Relaxed structures from a DFT study of Hf on Si's site in GeSi (F-43m)

They can include metastable forms and reference structures, such as a clean host or a free molecule. Learned potentials proposed many of the starting structures, and made any amorphous part.

A periodic cell (Ge27HfSi26, charge +2), relaxed in r2SCAN:
54
Lattice="-8.3202 0 8.3202 0 8.3202 8.3202 -8.3202 8.3202 0" pbc="T T T"
Ge -5.562 5.554 0.019
Ge -8.319 5.551 2.774
Ge -2.835 5.595 2.787
Ge -0.391 2.859 3.17
Si -4.199 4.151 4.134
Si -6.934 6.987 4.1
Si -9.841 9.492 4.298
Ge -5.549 5.594 5.497
Ge -2.776 2.828 5.551
Ge -8.301 8.228 5.62
Ge -2.784 8.305 5.552
Ge -5.539 11.034 5.586
Ge -8.334 13.915 5.611
Si -12.35 9.497 6.812
Si -6.923 4.109 6.87
Si -4.159 6.911 6.933
Si -9.694 6.808 6.961
Si -6.941 9.669 6.964
Si -9.679 12.469 6.977
Ge -5.165 2.857 7.943
Ge -5.557 8.265 8.331
Ge -2.814 11.036 8.315
Ge -8.307 11.065 8.347
Ge -11.046 13.912 8.321
Ge -8.284 5.434 8.368
Ge -11.031 8.231 8.354
Ge -16.552 8.464 8.428
Si -9.781 4.109 9.726
Si -6.939 6.878 9.715
Si -12.549 6.988 9.718
Si -9.686 9.67 9.715
Si -4.191 9.668 9.717
Hf -15.277 10.484 9.699
Si -12.423 12.427 9.706
Si -6.939 12.483 9.716
Si -9.656 15.301 9.715
Ge -13.986 8.483 10.985
Ge -8.322 8.265 11.098
Ge -11.065 11.034 11.116
Ge -5.571 11.064 11.085
Ge -13.913 13.759 11.065
Ge -11.168 16.549 11.081
Si -9.721 6.913 12.496
Si -12.494 9.665 12.479
Si -6.937 9.667 12.466
Si -9.692 12.462 12.469
Si -12.506 15.129 12.473
Si -15.273 12.429 12.558
Ge -8.339 11.033 13.843
Ge -13.892 16.553 13.812
Ge -11.101 13.786 13.876
Si -9.713 9.665 15.265
Si -12.51 12.464 15.283
Si -15.261 15.303 15.322

A periodic cell (Ge27HfSi26, charge -1, atomic moments summing to 0.5 μB), relaxed in r2SCAN:
54
Lattice="-8.3202 0 8.3202 0 8.3202 8.3202 -8.3202 8.3202 0" pbc="T T T"
Hf -8.182 8.441 2.709
Ge -5.522 2.771 2.757
Si -4.183 4.215 4.138
Si -6.769 6.892 4.136
Si -9.802 9.78 4.267
Ge -11.041 5.512 5.531
Ge -13.792 8.311 5.52
Ge -8.27 2.725 5.583
Ge -2.818 2.882 5.594
Ge -8.301 8.295 5.584
Ge -5.579 5.446 5.654
Si -9.626 6.859 6.929
Si -4.155 6.947 6.885
Si -12.418 9.698 6.935
Si -6.897 9.732 6.899
Si -9.645 12.532 6.923
Si -6.857 3.964 7.11
Ge -11.066 2.774 8.292
Ge -2.793 5.541 8.275
Ge -13.82 5.582 8.277
Ge -10.984 8.297 8.258
Ge -5.53 8.314 8.295
Ge -16.433 8.509 8.326
Ge -8.272 11.112 8.298
Ge -8.278 5.465 8.36
Ge -13.796 10.799 8.553
Si -12.497 7.079 9.631
Si -9.663 15.187 9.616
Si -6.899 6.919 9.696
Si -9.649 9.718 9.677
Si -4.14 9.722 9.677
Si -12.434 12.44 9.682
Si -6.874 12.504 9.673
Si -9.75 4.175 9.752
Ge -13.926 8.866 10.489
Ge -8.283 2.758 11.04
Ge -11.163 5.641 11.054
Ge -8.284 8.314 11.075
Ge -2.786 8.316 11.082
Ge -11.014 11.102 11.09
Ge -13.825 13.833 11.062
Ge -8.275 13.788 11.104
Si -12.516 9.714 12.329
Si -9.718 6.962 12.451
Si -6.89 9.695 12.473
Si -9.636 12.438 12.5
Si -15.263 12.5 12.454
Si -12.436 15.211 12.46
Ge -8.293 5.606 13.835
Ge -11.14 8.357 13.786
Ge -13.84 11.097 13.799
Si -9.705 9.656 15.238
Si -12.465 12.473 15.223
Si -15.222 15.299 15.226

A periodic cell (Ge27HfSi26, charge +1, atomic moments summing to 0.6 μB), relaxed in r2SCAN:
54
Lattice="-8.3202 0 8.3202 0 8.3202 8.3202 -8.3202 8.3202 0" pbc="T T T"
Ge -5.792 8.29 2.525
Ge -0.072 2.722 2.69
Ge -2.82 5.563 2.761
Si -4.188 4.145 4.13
Si -6.959 6.902 4.103
Si -9.737 9.682 4.137
Ge -2.798 2.775 5.521
Ge -5.558 5.563 5.499
Ge -8.342 8.293 5.503
Ge -0.046 5.618 5.625
Ge -2.68 8.311 5.64
Ge -5.544 11.056 5.551
Si -6.935 4.17 6.887
Si -9.723 6.913 6.913
Si -4.173 6.922 6.909
Si -12.5 9.68 6.902
Si -6.963 9.661 6.91
Si -9.716 12.446 6.925
Ge -5.629 2.719 8.245
Ge -8.342 5.523 8.296
Ge -2.696 5.617 8.275
Ge -11.133 8.291 8.295
Ge -5.555 8.3 8.309
Ge -2.754 11.044 8.31
Ge -8.33 11.063 8.308
Ge -5.569 13.825 8.276
Ge -16.38 8.492 8.577
Si -12.41 12.509 9.608
Si -9.749 4.171 9.702
Si -12.534 6.903 9.677
Si -6.96 6.908 9.678
Si -9.725 9.659 9.674
Si -4.165 9.68 9.696
Si -6.949 12.453 9.691
Si -9.638 15.298 9.671
Hf -14.077 10.881 10.884
Ge -5.554 5.552 11.089
Ge -8.33 8.299 11.086
Ge -11.085 11.052 11.093
Ge -5.567 11.063 11.074
Ge -8.364 13.825 11.071
Ge -11.101 16.6 11.066
Si -9.731 6.921 12.466
Si -12.464 9.497 12.492
Si -6.942 9.68 12.475
Si -9.712 12.43 12.492
Si -15.36 12.512 12.55
Si -12.474 15.225 12.486
Ge -8.33 11.043 13.885
Ge -11.1 13.827 13.859
Ge -13.894 16.598 13.86
Si -12.468 12.432 15.249
Si -15.292 15.297 15.323
Si -9.583 9.623 15.377

A periodic cell (Ge27HfSi26, charge +2), relaxed in HSE06:
54
Lattice="-8.3202 0 8.3202 0 8.3202 8.3202 -8.3202 8.3202 0" pbc="T T T"
Hf -8.043 8.644 2.48
Ge -2.793 5.559 2.798
Si -4.193 4.159 4.141
Si -6.873 6.891 4.204
Si -9.804 9.76 4.265
Ge -2.774 8.312 5.542
Ge -5.518 5.499 5.615
Ge -0.028 5.558 5.568
Ge -8.318 8.329 5.577
Ge -2.884 2.846 5.658
Si -9.702 6.908 6.926
Si -4.171 6.968 6.944
Si -6.917 9.731 6.942
Si -7.001 4.125 6.959
Si -12.523 9.582 6.983
Si -9.688 12.475 6.972
Ge -8.199 0.118 8.223
Ge -5.518 2.793 8.292
Ge -8.333 5.546 8.349
Ge -2.847 5.494 8.288
Ge -13.862 5.567 8.32
Ge -11.05 8.28 8.345
Ge -5.56 8.323 8.338
Ge -8.312 11.081 8.347
Si -9.763 4.188 9.711
Si -12.461 6.924 9.714
Si -6.936 6.934 9.715
Si -9.692 9.696 9.72
Si -4.162 9.729 9.692
Si -6.918 12.498 9.696
Si -9.756 15.197 9.661
Si -12.507 12.436 9.789
Ge -13.789 8.452 10.963
Ge -8.322 2.923 11.106
Ge -5.569 5.551 11.115
Ge -8.324 8.298 11.102
Ge -2.799 8.33 11.098
Ge -11.069 11.061 11.118
Ge -5.566 11.08 11.088
Ge -8.325 13.841 11.107
Si -9.716 6.932 12.489
Si -12.469 9.7 12.505
Si -6.941 9.698 12.469
Si -15.253 12.512 12.545
Si -9.713 12.474 12.498
Si -12.463 15.225 12.486
Ge -5.563 8.282 13.827
Ge -13.855 11.094 13.872
Ge -8.335 11.061 13.853
Ge -11.092 13.848 13.878
Si -9.737 9.701 15.239
Si -15.254 15.236 15.23
Si -12.488 12.487 15.265
Ge -11.093 11.095 16.633

A periodic cell (Ge27HfSi26, charge +1, net moment 1 μB), relaxed in HSE06:
54
Lattice="-8.3202 0 8.3202 0 8.3202 8.3202 -8.3202 8.3202 0" pbc="T T T"
Hf -8.083 8.588 2.532
Si -4.149 4.172 4.116
Si -6.832 6.875 4.182
Si -9.769 9.768 4.235
Ge -8.283 2.756 5.526
Ge -2.834 2.839 5.617
Ge -5.489 5.495 5.594
Ge -8.291 8.315 5.56
Si -9.682 6.91 6.911
Si -4.13 6.97 6.911
Si -6.887 9.73 6.912
Si -9.653 12.489 6.933
Si -6.918 4.122 6.951
Si -12.495 9.666 6.959
Ge -8.159 0.123 8.244
Ge -11.051 2.778 8.294
Ge -8.286 5.545 8.306
Ge -2.814 5.491 8.269
Ge -13.831 5.566 8.292
Ge -11.04 8.308 8.299
Ge -5.524 8.321 8.307
Ge -8.286 11.084 8.311
Ge -13.892 11.042 8.351
Si -9.725 15.185 9.628
Si -9.711 4.199 9.689
Si -12.434 6.943 9.679
Si -6.906 6.938 9.69
Si -9.669 9.702 9.69
Si -4.129 9.73 9.67
Si -12.491 12.438 9.709
Si -6.888 12.491 9.671
Ge -13.793 8.453 10.928
Ge -8.247 2.879 11.027
Ge -11.078 5.57 11.08
Ge -8.29 8.311 11.076
Ge -2.778 8.314 11.078
Ge -11.059 11.076 11.071
Ge -5.526 11.085 11.069
Ge -8.297 13.82 11.086
Ge -13.844 13.866 11.073
Si -9.682 6.941 12.461
Si -12.445 9.7 12.464
Si -6.904 9.703 12.453
Si -15.227 12.518 12.493
Si -9.69 12.457 12.478
Si -12.446 15.227 12.47
Ge -11.058 8.327 13.835
Ge -13.831 11.098 13.833
Ge -13.834 16.628 13.825
Ge -8.302 5.567 13.856
Ge -11.065 13.846 13.853
Si -9.688 9.701 15.222
Si -12.457 12.479 15.24
Si -15.219 15.258 15.211

A periodic cell (Ge27HfSi26), relaxed in HSE06:
54
Lattice="-8.3202 0 8.3202 0 8.3202 8.3202 -8.3202 8.3202 0" pbc="T T T"
Ge -2.731 2.707 0.039
Ge -5.521 5.503 0.023
Ge -8.315 5.504 2.818
Ge -2.846 5.591 2.767
Ge -8.39 11.165 3.076
Si -6.932 7.013 4.077
Si -4.174 4.163 4.166
Si -9.754 9.655 4.25
Ge -5.572 5.591 5.493
Ge -2.853 8.303 5.486
Ge -8.299 2.708 5.609
Ge -11.077 5.5 5.583
Ge -8.308 8.27 5.583
Ge -5.522 11.048 5.573
Ge -11.106 11.089 5.558
Ge -8.332 13.87 5.573
Si -6.866 4.15 6.942
Si -4.174 6.919 6.934
Si -12.415 9.655 6.91
Si -9.683 6.876 6.975
Si -6.935 9.691 6.955
Si -9.706 12.468 6.955
Ge -5.544 8.297 8.338
Ge -8.32 11.073 8.341
Ge -13.59 11.165 8.275
Ge -11.089 13.871 8.328
Ge -8.371 16.402 8.29
Ge -8.284 5.488 8.374
Ge -11.075 8.271 8.35
Hf -7.442 1.945 9.224
Si -6.919 6.92 9.741
Si -12.58 7.014 9.725
Si -9.705 9.691 9.725
Si -4.155 9.677 9.738
Si -6.933 12.463 9.726
Si -9.716 4.149 9.79
Si -12.394 12.527 9.768
Si -9.736 15.181 9.752
Ge -14.149 8.533 10.825
Ge -8.322 8.298 11.116
Ge -11.087 11.049 11.139
Ge -5.547 11.068 11.112
Ge -13.858 13.85 11.125
Ge -11.091 16.607 11.12
Si -12.595 9.651 12.384
Si -9.723 6.919 12.487
Si -6.921 9.677 12.504
Si -9.688 12.431 12.532
Si -12.463 15.226 12.52
Si -15.215 12.526 12.587
Ge -13.863 16.607 13.891
Si -15.23 15.18 15.246
Si -9.729 9.586 15.25
Si -12.449 12.43 15.291

A periodic cell (Ge27HfSi26, charge -1, net moment 1 μB), relaxed in HSE06:
54
Lattice="-8.3202 0 8.3202 0 8.3202 8.3202 -8.3202 8.3202 0" pbc="T T T"
Ge -5.921 8.306 2.394
Ge -0.026 2.679 2.694
Ge -2.831 5.564 2.741
Si -4.185 4.161 4.133
Si -6.962 6.932 4.072
Si -9.733 9.705 4.146
Ge -2.799 2.763 5.52
Ge -5.578 5.563 5.487
Ge -8.343 8.279 5.504
Ge -0.06 5.645 5.621
Ge -5.565 11.037 5.558
Si -6.907 4.161 6.91
Si -9.713 6.905 6.922
Si -4.182 6.946 6.882
Si -12.489 9.704 6.907
Si -6.972 9.671 6.91
Si -9.727 12.464 6.918
Ge -5.625 2.674 8.291
Ge -8.328 5.502 8.311
Ge -2.706 5.642 8.266
Ge -11.129 8.277 8.293
Ge -5.557 8.303 8.306
Ge -2.73 11.032 8.324
Ge -8.337 11.067 8.301
Ge -5.55 13.803 8.27
Ge -16.341 8.458 8.617
Si -12.368 12.516 9.598
Si -9.73 4.163 9.731
Si -12.562 6.934 9.675
Si -6.955 6.916 9.686
Si -9.725 9.669 9.666
Si -4.16 9.683 9.703
Si -6.948 12.459 9.69
Si -9.631 15.301 9.679
Hf -14.047 10.97 10.915
Ge -5.553 5.543 11.092
Ge -8.332 8.303 11.085
Ge -11.074 11.027 11.079
Ge -5.561 11.062 11.078
Ge -8.37 13.803 11.087
Ge -11.094 16.594 11.079
Si -12.538 9.477 12.414
Si -9.758 6.948 12.46
Si -6.934 9.682 12.481
Si -9.711 12.402 12.496
Si -12.467 15.216 12.492
Si -15.371 12.525 12.59
Ge -11.037 8.364 13.927
Ge -8.314 11.033 13.908
Ge -11.091 13.799 13.867
Ge -13.879 16.592 13.868
Si -12.463 12.402 15.246
Si -15.28 15.298 15.33
Si -9.561 9.598 15.398

A periodic cell (Ge27HfSi26, charge -2), relaxed in HSE06:
54
Lattice="-8.3202 0 8.3202 0 8.3202 8.3202 -8.3202 8.3202 0" pbc="T T T"
Si -4.186 4.17 4.134
Si -6.954 6.955 4.061
Si -9.72 9.728 4.137
Ge -2.798 2.766 5.523
Ge -5.589 5.57 5.488
Ge -8.349 8.278 5.499
Ge -0.064 5.667 5.621
Ge -5.599 11.033 5.568
Si -6.901 4.154 6.917
Si -9.726 6.902 6.907
Si -4.188 6.961 6.877
Si -12.495 9.723 6.922
Si -6.986 9.682 6.902
Si -9.737 12.488 6.92
Ge -8.337 5.503 8.303
Ge -2.722 5.656 8.279
Ge -11.131 8.272 8.288
Ge -5.571 8.311 8.302
Ge -13.968 10.988 8.331
Ge -2.728 11.041 8.32
Ge -8.344 11.075 8.288
Ge -16.325 8.467 8.629
Si -9.723 9.673 9.647
Si -12.337 12.487 9.593
Si -9.723 4.159 9.742
Si -6.962 6.916 9.683
Si -12.57 6.955 9.687
Si -4.161 9.687 9.7
Si -6.954 12.472 9.682
Si -9.628 15.31 9.684
Ge -14.295 8.324 10.661
Ge -16.619 11.008 11
Hf -13.996 10.99 10.968
Ge -5.584 5.516 11.082
Ge -11.15 5.571 11.056
Ge -8.337 8.31 11.074
Ge -11.038 11.006 11.057
Ge -5.567 11.071 11.074
Ge -8.366 13.814 11.098
Ge -11.093 16.601 11.086
Si -12.552 9.483 12.359
Si -9.772 6.969 12.46
Si -6.938 9.684 12.482
Si -9.712 12.395 12.484
Si -12.487 15.206 12.47
Si -15.394 12.522 12.622
Ge -11.105 13.789 13.85
Ge -11.071 8.392 13.902
Ge -8.319 11.04 13.913
Ge -13.869 16.598 13.87
Si -12.475 12.392 15.236
Si -15.272 15.306 15.336
Si -9.569 9.589 15.393
Ge -13.853 13.811 16.593

A periodic cell (Ge27HfSi26, charge -4), relaxed in HSE06:
54
Lattice="-8.3202 0 8.3202 0 8.3202 8.3202 -8.3202 8.3202 0" pbc="T T T"
Ge -5.518 2.864 2.801
Ge -8.331 5.563 2.836
Ge -11.144 8.378 2.889
Si -4.096 4.237 4.222
Si -6.865 6.954 4.163
Si -9.684 9.798 4.176
Ge -8.316 8.319 5.533
Ge -13.745 8.379 5.498
Ge -8.267 2.814 5.566
Ge -11.083 5.531 5.552
Ge -5.502 5.612 5.613
Ge -11.011 11.154 5.626
Si -6.927 9.745 6.918
Si -6.824 4.152 6.968
Si -9.68 6.929 6.955
Si -4.074 7.011 6.966
Si -12.454 9.798 6.955
Si -9.659 12.645 6.972
Ge -0.773 7.334 7.53
Ge -8.301 5.492 8.336
Ge -13.801 5.561 8.309
Ge -11.097 8.32 8.323
Ge -5.541 8.343 8.33
Ge -8.318 11.141 8.316
Ge -11.085 2.823 8.371
Ge -14.055 10.864 8.406
Ge -11.077 13.93 8.461
Hf -15.948 8.916 8.995
Si -12.593 12.41 9.629
Si -6.928 6.938 9.711
Si -9.714 9.747 9.713
Si -4.167 9.761 9.739
Si -6.931 12.557 9.71
Si -9.674 4.156 9.811
Si -12.471 6.955 9.768
Si -9.63 15.448 9.886
Ge -14.039 8.37 10.914
Ge -16.557 10.863 10.891
Ge -11.027 5.614 11.138
Ge -8.306 8.344 11.101
Ge -11.176 11.088 11.09
Ge -13.876 13.808 11.082
Si -12.537 9.602 12.428
Si -15.331 12.405 12.358
Si -6.897 9.76 12.478
Si -9.719 12.443 12.48
Si -12.489 15.239 12.47
Si -9.669 7.011 12.567
Ge -13.871 11.093 13.783
Ge -16.492 13.926 13.874
Ge -10.989 8.514 13.969
Si -12.479 12.449 15.237
Si -15.066 15.437 15.322
Si -9.423 9.865 15.549

A periodic cell (Ge27HfSi26, charge -3, net moment 1 μB), relaxed in HSE06:
54
Lattice="-8.3202 0 8.3202 0 8.3202 8.3202 -8.3202 8.3202 0" pbc="T T T"
Ge -5.515 2.857 2.805
Ge -8.314 5.565 2.839
Ge -11.135 8.38 2.895
Si -4.097 4.227 4.221
Si -6.862 6.959 4.171
Si -9.676 9.795 4.183
Ge -8.311 8.321 5.54
Ge -13.738 8.381 5.505
Ge -8.262 2.822 5.574
Ge -11.079 5.539 5.559
Ge -5.509 5.596 5.607
Ge -11.012 11.154 5.624
Si -6.925 9.742 6.925
Si -6.826 4.154 6.987
Si -9.675 6.932 6.959
Si -4.09 6.99 6.975
Si -12.448 9.796 6.963
Si -9.657 12.627 6.977
Ge -0.786 7.38 7.522
Ge -8.295 5.506 8.343
Ge -13.799 5.565 8.325
Ge -11.09 8.321 8.326
Ge -5.538 8.348 8.335
Ge -8.311 11.136 8.324
Ge -11.073 2.826 8.375
Ge -14.036 10.87 8.414
Ge -11.07 13.929 8.464
Hf -15.946 8.952 9.002
Si -12.586 12.415 9.639
Si -6.92 6.942 9.718
Si -9.708 9.744 9.714
Si -4.158 9.755 9.744
Si -6.923 12.548 9.716
Si -9.655 4.155 9.81
Si -12.464 6.962 9.773
Si -9.633 15.446 9.893
Ge -14.029 8.376 10.927
Ge -16.548 10.869 10.914
Ge -11.032 5.598 11.129
Ge -8.3 8.348 11.102
Ge -11.155 11.099 11.085
Ge -13.872 13.813 11.087
Si -12.555 9.646 12.406
Si -15.32 12.411 12.368
Si -9.662 6.99 12.549
Si -6.893 9.753 12.486
Si -9.713 12.454 12.483
Si -12.484 15.237 12.474
Ge -13.875 11.102 13.801
Ge -11.059 8.449 13.898
Ge -16.491 13.926 13.882
Si -12.477 12.457 15.244
Si -15.06 15.438 15.318
Si -9.58 9.808 15.386

A periodic cell (Ge27HfSi26, charge -2), relaxed in HSE06:
54
Lattice="-8.3202 0 8.3202 0 8.3202 8.3202 -8.3202 8.3202 0" pbc="T T T"
Ge -0.027 2.662 2.688
Si -4.183 4.171 4.136
Si -6.961 6.935 4.072
Si -9.745 9.708 4.13
Ge -2.801 2.76 5.516
Ge -5.579 5.572 5.493
Ge -8.355 8.283 5.496
Ge -5.566 11.013 5.547
Ge -8.318 2.731 5.586
Ge -0.02 5.626 5.612
Si -6.902 4.172 6.917
Si -9.73 6.912 6.913
Si -4.167 6.94 6.896
Si -12.506 9.717 6.903
Si -6.978 9.674 6.901
Si -9.718 12.463 6.902
Ge -5.636 2.675 8.299
Ge -8.338 5.516 8.303
Ge -2.695 5.62 8.283
Ge -11.141 8.288 8.29
Ge -5.563 8.309 8.296
Ge -8.342 11.066 8.298
Ge -2.734 11.05 8.321
Ge -5.55 13.816 8.268
Ge -16.325 8.494 8.641
Si -12.42 12.544 9.592
Si -9.718 4.165 9.739
Si -12.558 6.933 9.683
Si -6.971 6.937 9.675
Si -9.74 9.682 9.668
Si -4.163 9.688 9.699
Si -6.955 12.467 9.685
Si -9.627 15.316 9.67
Ge -14.215 8.317 10.738
Hf -14.031 10.957 10.929
Ge -11.139 5.568 11.061
Ge -5.573 5.576 11.052
Ge -8.346 8.313 11.08
Ge -11.103 11.022 11.072
Ge -5.563 11.076 11.075
Ge -8.374 13.814 11.087
Ge -11.104 16.585 11.078
Si -12.521 9.48 12.441
Si -9.742 6.941 12.474
Si -6.939 9.69 12.479
Si -9.728 12.405 12.479
Si -15.38 12.518 12.539
Si -12.492 15.211 12.472
Ge -11.028 8.361 13.934
Ge -11.108 13.807 13.853
Ge -13.883 16.592 13.865
Si -12.48 12.406 15.233
Si -15.29 15.319 15.339
Si -9.558 9.609 15.403

A periodic cell (Ge27HfSi26, charge +2), relaxed in DD-RSH-CAM:
54
Lattice="-8.3202 0 8.3202 0 8.3202 8.3202 -8.3202 8.3202 0" pbc="T T T"
Hf -8.052 8.638 2.489
Ge -2.794 5.559 2.798
Si -4.195 4.158 4.141
Si -6.862 6.896 4.199
Si -9.804 9.764 4.266
Ge -2.773 8.313 5.541
Ge -5.52 5.496 5.619
Ge -0.028 5.559 5.569
Ge -8.315 8.329 5.574
Ge -2.889 2.845 5.663
Si -9.699 6.908 6.924
Si -4.171 6.968 6.943
Si -6.916 9.731 6.942
Si -6.99 4.112 6.97
Si -12.533 9.589 6.994
Si -9.688 12.474 6.974
Ge -8.186 0.13 8.222
Ge -8.328 5.544 8.345
Ge -2.851 5.491 8.29
Ge -13.862 5.57 8.321
Ge -11.049 8.283 8.341
Ge -5.561 8.323 8.338
Ge -13.876 11.073 8.33
Ge -8.311 11.08 8.348
Si -9.763 4.191 9.707
Si -12.459 6.927 9.713
Si -6.936 6.932 9.714
Si -9.693 9.696 9.72
Si -4.161 9.73 9.692
Si -6.918 12.499 9.697
Si -9.751 15.2 9.652
Si -12.519 12.424 9.778
Ge -13.788 8.466 10.948
Ge -8.32 2.93 11.105
Ge -5.565 5.549 11.111
Ge -8.323 8.298 11.102
Ge -2.796 8.33 11.095
Ge -11.071 11.063 11.115
Ge -5.568 11.079 11.087
Ge -8.324 13.845 11.108
Si -9.716 6.931 12.488
Si -12.469 9.701 12.502
Si -6.941 9.697 12.471
Si -15.248 12.515 12.546
Si -9.712 12.474 12.496
Si -12.46 15.225 12.484
Ge -5.559 8.285 13.826
Ge -13.854 11.093 13.871
Ge -8.331 11.064 13.855
Ge -11.092 13.847 13.878
Si -9.735 9.702 15.238
Si -15.252 15.239 15.227
Si -12.488 12.487 15.266
Ge -11.092 11.094 16.632

A periodic cell (Ge27HfSi26, charge +1, net moment 1 μB), relaxed in DD-RSH-CAM:
54
Lattice="-8.3202 0 8.3202 0 8.3202 8.3202 -8.3202 8.3202 0" pbc="T T T"
Hf -8.094 8.579 2.543
Si -4.151 4.173 4.116
Si -6.822 6.879 4.176
Si -9.769 9.773 4.236
Ge -8.28 2.757 5.527
Ge -2.84 2.841 5.622
Ge -5.492 5.492 5.598
Ge -8.288 8.315 5.558
Si -9.679 6.91 6.909
Si -4.13 6.971 6.911
Si -6.886 9.731 6.911
Si -9.652 12.49 6.935
Si -6.912 4.112 6.961
Si -12.505 9.67 6.969
Ge -8.145 0.136 8.244
Ge -11.049 2.778 8.292
Ge -8.283 5.543 8.305
Ge -2.819 5.489 8.27
Ge -13.831 5.568 8.293
Ge -11.039 8.309 8.296
Ge -5.524 8.322 8.308
Ge -8.285 11.082 8.312
Ge -13.924 11.011 8.382
Si -9.719 15.188 9.62
Si -9.711 4.201 9.687
Si -12.433 6.946 9.678
Si -6.905 6.938 9.689
Si -9.67 9.702 9.69
Si -4.128 9.731 9.669
Si -12.501 12.427 9.703
Si -6.888 12.491 9.671
Ge -13.794 8.466 10.913
Ge -8.241 2.883 11.021
Ge -11.079 5.571 11.08
Ge -8.29 8.311 11.075
Ge -2.776 8.315 11.075
Ge -11.06 11.077 11.07
Ge -5.527 11.084 11.069
Ge -8.295 13.822 11.085
Ge -13.841 13.865 11.07
Si -9.682 6.942 12.46
Si -12.445 9.7 12.46
Si -6.904 9.703 12.454
Si -15.225 12.52 12.492
Si -9.689 12.457 12.477
Si -12.444 15.227 12.468
Ge -11.057 8.329 13.834
Ge -13.829 11.098 13.831
Ge -13.831 16.629 13.824
Ge -8.302 5.568 13.857
Ge -11.065 13.844 13.853
Si -9.686 9.701 15.222
Si -12.458 12.48 15.241
Si -15.218 15.261 15.21

A periodic cell (Ge27HfSi26), relaxed in DD-RSH-CAM:
54
Lattice="-8.3202 0 8.3202 0 8.3202 8.3202 -8.3202 8.3202 0" pbc="T T T"
Ge -2.724 2.702 0.042
Ge -5.515 5.5 0.025
Ge -8.313 5.501 2.825
Ge -2.852 5.598 2.767
Ge -8.389 11.163 3.087
Si -6.928 7.024 4.066
Si -4.174 4.163 4.165
Si -9.755 9.648 4.254
Ge -5.573 5.596 5.487
Ge -2.858 8.303 5.481
Ge -8.296 2.704 5.616
Ge -2.787 2.769 5.557
Ge -11.076 5.498 5.584
Ge -8.305 8.264 5.585
Ge -5.516 11.043 5.573
Ge -8.332 13.87 5.574
Si -6.859 4.149 6.942
Si -4.174 6.919 6.934
Si -12.412 9.647 6.909
Si -9.679 6.869 6.979
Si -6.936 9.692 6.954
Si -9.707 12.468 6.954
Ge -5.545 8.298 8.337
Ge -8.319 11.074 8.341
Ge -13.579 11.164 8.277
Ge -11.087 13.872 8.328
Ge -8.361 16.397 8.3
Ge -8.279 5.48 8.379
Ge -11.072 8.265 8.353
Hf -7.477 1.988 9.189
Si -6.919 6.922 9.741
Si -12.592 7.026 9.728
Si -9.705 9.692 9.725
Si -4.155 9.677 9.738
Si -6.933 12.464 9.727
Si -9.717 4.148 9.798
Si -12.388 12.53 9.776
Si -9.735 15.177 9.758
Ge -14.18 8.56 10.794
Ge -8.323 8.298 11.115
Ge -11.086 11.043 11.145
Ge -5.547 11.068 11.112
Ge -13.858 13.85 11.124
Ge -11.092 16.605 11.119
Si -12.607 9.642 12.372
Si -9.724 6.919 12.487
Si -6.921 9.678 12.504
Si -9.686 12.426 12.537
Si -12.462 15.225 12.521
Si -15.207 12.528 12.593
Ge -13.864 16.605 13.891
Si -15.225 15.176 15.246
Si -9.726 9.576 15.253
Si -12.443 12.425 15.293

A periodic cell (Ge27HfSi26, charge -1, net moment 1 μB), relaxed in DD-RSH-CAM:
54
Lattice="-8.3202 0 8.3202 0 8.3202 8.3202 -8.3202 8.3202 0" pbc="T T T"
Ge -5.931 8.315 2.384
Ge -0.025 2.672 2.686
Ge -2.834 5.566 2.74
Si -4.186 4.161 4.132
Si -6.96 6.937 4.066
Si -9.734 9.703 4.144
Ge -2.799 2.762 5.519
Ge -5.58 5.565 5.483
Ge -8.342 8.278 5.503
Ge -0.061 5.648 5.624
Ge -5.562 11.033 5.556
Si -6.906 4.163 6.909
Si -9.713 6.907 6.922
Si -4.183 6.947 6.881
Si -12.491 9.702 6.906
Si -6.972 9.671 6.909
Si -9.727 12.462 6.919
Ge -5.632 2.667 8.292
Ge -8.328 5.501 8.31
Ge -2.703 5.646 8.265
Ge -11.13 8.276 8.294
Ge -5.557 8.303 8.306
Ge -2.728 11.031 8.324
Ge -8.335 11.066 8.302
Ge -5.549 13.803 8.268
Ge -16.331 8.467 8.626
Si -12.368 12.514 9.595
Si -9.731 4.164 9.732
Si -12.568 6.939 9.677
Si -6.955 6.916 9.685
Si -9.725 9.669 9.666
Si -4.159 9.683 9.703
Si -6.948 12.461 9.69
Si -9.627 15.306 9.677
Hf -14.036 10.98 10.926
Ge -5.555 5.543 11.092
Ge -8.332 8.303 11.085
Ge -11.076 11.023 11.082
Ge -5.563 11.062 11.076
Ge -8.371 13.803 11.088
Ge -11.095 16.591 11.077
Si -12.539 9.464 12.413
Si -9.76 6.95 12.459
Si -6.935 9.682 12.482
Si -9.712 12.399 12.497
Si -12.467 15.214 12.492
Si -15.375 12.524 12.59
Ge -11.032 8.366 13.932
Ge -8.314 11.032 13.911
Ge -11.09 13.798 13.868
Ge -13.88 16.59 13.867
Si -12.462 12.399 15.246
Si -15.281 15.303 15.334
Si -9.554 9.596 15.404
